Co5NiGe4 (Pm)

The starting structure is that of Co3Ge2 (P-6m2), with 1/6 of the Co replaced by Ni in one ordered arrangement.

PBEsol: plane-wave DFT (our DFT code), gave the structure
HSE06: hybrid DFT (our DFT code), relaxed for itself
SevenNet-l3i5: machine-learned potential, relaxed for itself
r2SCAN: meta-GGA DFT (VASP), at the PBEsol geometry

Computing times, on virtual CPUs of a shared AMD EPYC server
Method | k-points | One run
PBEsol (our DFT code) | 7×9×5 | 3.4 min on 1 CPU
r2SCAN (VASP) | 7×9×5 | not given
HSE06 (our DFT code) | 7×9×5 | 3.4 min on 16 CPUs
SevenNet-l3i5 | n/a | under 1 s on 1 CPU
One run is the wall time to compute the 10-atom cell from scratch, at fixed geometry with those k-points, plus any analysis of its bands, orbitals and charges, which differs between methods.

HSE06 tends to make a metal's bands too wide and its moments too large, so a GGA is often nearer to measurement. The density of states is a broadened average over interpolated bands, and can be 20% or more from the value at the Fermi level itself. Bulk Co5NiGe4 was computed with parallel spins. At its relaxed geometry under PBEsol, the lower of two antiparallel starts ends within 15 meV per magnetic atom, so the true order is left open.

Property | PBEsol | HSE06 | SevenNet-l3i5 | r2SCAN
Formation energy (eV/atom) | −0.188 | n/a | −0.181 | n/a
Spin moment per atom (μB) | 0.21 | 0.80 | n/a | 0.51
Volume per atom (Å³) | 12.47 | n/a | 13.03 | n/a
Density of states at E_F (states/eV per atom) | 0.91 | 0.18 | n/a | 0.57

It has no band gap in PBEsol, and the states at the Fermi level are mainly Co d. It has none in HSE06 either.

The crystal is monoclinic (Pm). Its primitive cell in fractional coordinates:
a, b, c = 4.817, 3.868, 6.691 Å; α, β, γ = 90°, 90.05°, 90°
Co 0.7468 0.5 0.833
Co 0.4962 0 0.0006
Co 0.7577 0 0.3348
Co 0.242 0 0.3318
Co 0.4911 0.5 0.4993
Ni 0.2424 0.5 0.8344
Ge 0.9977 0 0.998
Ge 0.5174 0 0.6657
Ge 0.9965 0.5 0.502
Ge 0.5121 0.5 0.1671